Trigonal CaAgSeI from first principles

This crystal was modelled from CaAgTeI (R-3m) by replacing Te by Se.

VASP relaxed the cell in HSE06+D3, with PBE PAW potentials (Ca_sv, Se, Ag, I_GW), a 450 eV cutoff, Gaussian smearing of 0.02 eV, 25% exact exchange screened at 0.2 1/Å, and energies, forces and stresses corrected to twice the k-points along each axis by r2SCAN's change. A copy was also relaxed with r2SCAN+D3(BJ) (our DFT code) and the machine-learned potential PET-OMat-S+D3(BJ).

Computing times, on virtual CPUs of a shared AMD EPYC server
Method | k-points | One run
HSE06+D3 (VASP) | 3×3×3 | not given
r2SCAN+D3(BJ) (our DFT code) | 6×6×6 | 44 s on 1 CPU
SCAN (VASP) | 6×6×6 | not given
DSH (VASP) | 3×3×3 | not given
PET-OMat-S+D3(BJ) | n/a | under 1 s on 1 CPU
One run is the wall time to compute the 8-atom cell from scratch, at fixed geometry with those k-points, plus any analysis of its bands, orbitals and charges, which differs between methods. One run of DSH (VASP) leaves out the run for its permittivity. Semilocal runs correct the energies, forces and stresses of HSE06+D3 (VASP) for a coarse k-mesh, and a single run's time leaves them out.

Spin-orbit coupling is left out of the properties listed below, though the crystal holds I. The formation energy's elemental references include the I2 molecule. HSE06+D3 (VASP): In tests on layered crystals, this functional mostly had a layer's own lattice within 1%, but put the layers 2 to 3% too far apart. The HSE06+D3 k-mesh is coarse, which can put its gap about 0.1 eV off.

The crystal is trigonal (R-3m). Its primitive cell in POSCAR format:
CaAgSeI
1.0
-2.1867 3.7876 0
2.1867 3.7876 0
-2.1867 -1.2625 -14.2894
Ca Ag Se I
2 2 2 2
Direct
0.4186 0.1628 0.7441
0.5814 0.8372 0.2559
0.1858 0.6285 0.4427
0.8142 0.3715 0.5573
0.1221 0.7558 0.6337
0.8779 0.2442 0.3663
0.2905 0.4191 0.1286
0.7095 0.5809 0.8714

Property | HSE06+D3 | r2SCAN+D3(BJ) | PET-OMat-S+D3(BJ)
Band gap (eV) | 2.52 | 2.00 | n/a
Formation energy (eV/atom) | n/a | −1.410 | −1.258
Volume per atom (Å³) | 29.59 | 28.94 | 28.43
Bulk modulus (GPa) | n/a | n/a | 29

The hybrid DSH in the program VASP disagrees on the band gap, giving 3.38 eV. rVV10 in our DFT code disagrees on the band gap, giving 1.35 eV.

At 0 K, HSE06+D3 finds no imaginary vibration at the zone centre.